Relaxed structures: CeNi2Si2

Films of CeNi2Si2 with (100) faces were cut to different thicknesses. Each has the bulk's composition, and bare surfaces. The in-plane lattice was held at the bulk's, and all atoms relaxed.

CeNi2Si2 (I4/mmm), relaxed in PBEsol:
{"group": "I4/mmm", "cell": {"a": 3.988, "c": 9.433}, "sites": [["Ce", "2a", 0, 0, 0], ["Ni", "4d", 0, 0.5, 0.25], ["Si", "4e", 0, 0, 0.3719]]}

The (100) surface of CeNi2Si2 (I4/mmm), 4.0 Å film, relaxed in PBEsol:
10
Lattice="9.4332 0 0 0 3.9882 0 0 0 14.9941" pbc="T T F"
Si 1.243 1.994 6.316
Si 8.19 1.994 6.316
Ni 2.222 0 6.755
Ni 7.211 0 6.755
Ce 4.717 1.994 6.785
Ce 0 0 8.209
Ni 2.495 1.994 8.239
Ni 6.938 1.994 8.239
Si 3.474 0 8.678
Si 5.96 0 8.678

The (100) surface of CeNi2Si2 (I4/mmm), 6.0 Å film, spin-polarized, relaxed in PBEsol:
15
Lattice="9.4332 0 0 0 3.9882 0 0 0 16.9882" pbc="T T F"
Si 1.268 1.994 6.443
Si 8.165 1.994 6.443
Ce 4.717 1.994 6.492
Ni 2.253 0 6.728
Ni 7.18 0 6.728
Ce 0 0 8.494
Si 3.563 0 8.494
Si 5.87 0 8.494
Ni 2.384 1.994 8.494
Ni 7.05 1.994 8.494
Ni 2.253 0 10.26
Ni 7.18 0 10.26
Si 1.268 1.994 10.545
Ce 4.717 1.994 10.496
Si 8.165 1.994 10.545

The (100) surface of CeNi2Si2 (I4/mmm), 8.0 Å film, spin-polarized, relaxed in PBEsol:
20
Lattice="9.4332 0 0 0 3.9882 0 0 0 18.9822" pbc="T T F"
Si 1.309 1.994 6.405
Si 8.124 1.994 6.405
Ce 4.717 1.994 6.559
Ni 2.317 0 6.739
Ni 7.117 0 6.739
Ce 0 0 8.348
Ni 2.397 1.994 8.441
Ni 7.036 1.994 8.441
Si 3.54 0 8.607
Si 5.893 0 8.607
Si 1.176 1.994 10.375
Si 8.257 1.994 10.375
Ni 2.319 0 10.541
Ni 7.114 0 10.541
Ce 4.717 1.994 10.634
Ni 2.4 1.994 12.244
Ni 7.033 1.994 12.244
Ce 0 0 12.424
Si 3.407 0 12.577
Si 6.026 0 12.577
